Relaxed structures: TiHf2NbO8

In TiHf2NbO8, every Nb atom was replaced by V or Ta. Each began in the structure of TiHf2NbO8, and the atoms and the lattice relaxed within its symmetry.

TiHf2NbO8 (C222), spin-polarized, relaxed in PBEsol (doubtful):
{"group": "C222", "cell": {"a": 5.558, "b": 10.144, "c": 5.558}, "sites": [["Hf", "4k", 0.25, 0.25, 0.7446], ["Nb", "2a", 0, 0, 0], ["O", "4g", 0, 0.2004, 0], ["O", "4h", 0, 0.3026, 0.5], ["O", "8l", 0.2491, 0.0398, 0.7497], ["Ti", "2c", 0, 0.5, 0.5]]}

TiHf2VO8 (C222), spin-polarized, unstable to distortion according to a learned potential, relaxed in r2SCAN:
{"group": "C222", "cell": {"a": 5.5, "b": 10.037, "c": 5.456}, "sites": [["Hf", "4k", 0.25, 0.25, 0.7519], ["O", "4g", 0, 0.1949, 0], ["O", "4h", 0, 0.3054, 0.5], ["O", "8l", 0.249, 0.0346, 0.7541], ["Ti", "2c", 0, 0.5, 0.5], ["V", "2a", 0, 0, 0]]}

TiHf2TaO8 (C222), spin-polarized, not the ground state, relaxed in PBEsol:
{"group": "C222", "cell": {"a": 5.569, "b": 10.149, "c": 5.567}, "sites": [["Hf", "4k", 0.25, 0.25, 0.7432], ["O", "4g", 0, 0.1996, 0], ["O", "4h", 0, 0.3015, 0.5], ["O", "8l", 0.2467, 0.0398, 0.7524], ["Ta", "2a", 0, 0, 0], ["Ti", "2c", 0, 0.5, 0.5]]}

TiHf2VO8 (C222), held on the lattice of TiHf2NbO8, spin-polarized, relaxed in r2SCAN:
{"group": "C222", "cell": {"a": 5.588, "b": 10.245, "c": 5.582}, "sites": [["Hf", "4k", 0.25, 0.25, 0.7523], ["O", "4g", 0, 0.1942, 0], ["O", "4h", 0, 0.3071, 0.5], ["O", "8l", 0.2488, 0.0375, 0.7544], ["Ti", "2c", 0, 0.5, 0.5], ["V", "2a", 0, 0, 0]]}

TiHf2VO8 (C222), held on the lattice of TiHf2NbO8, spin-polarized, relaxed in PBEsol:
{"group": "C222", "cell": {"a": 5.558, "b": 10.144, "c": 5.558}, "sites": [["Hf", "4k", 0.25, 0.25, 0.7514], ["O", "4g", 0, 0.1932, 0], ["O", "4h", 0, 0.3059, 0.5], ["O", "8l", 0.2471, 0.0369, 0.7534], ["Ti", "2c", 0, 0.5, 0.5], ["V", "2a", 0, 0, 0]]}
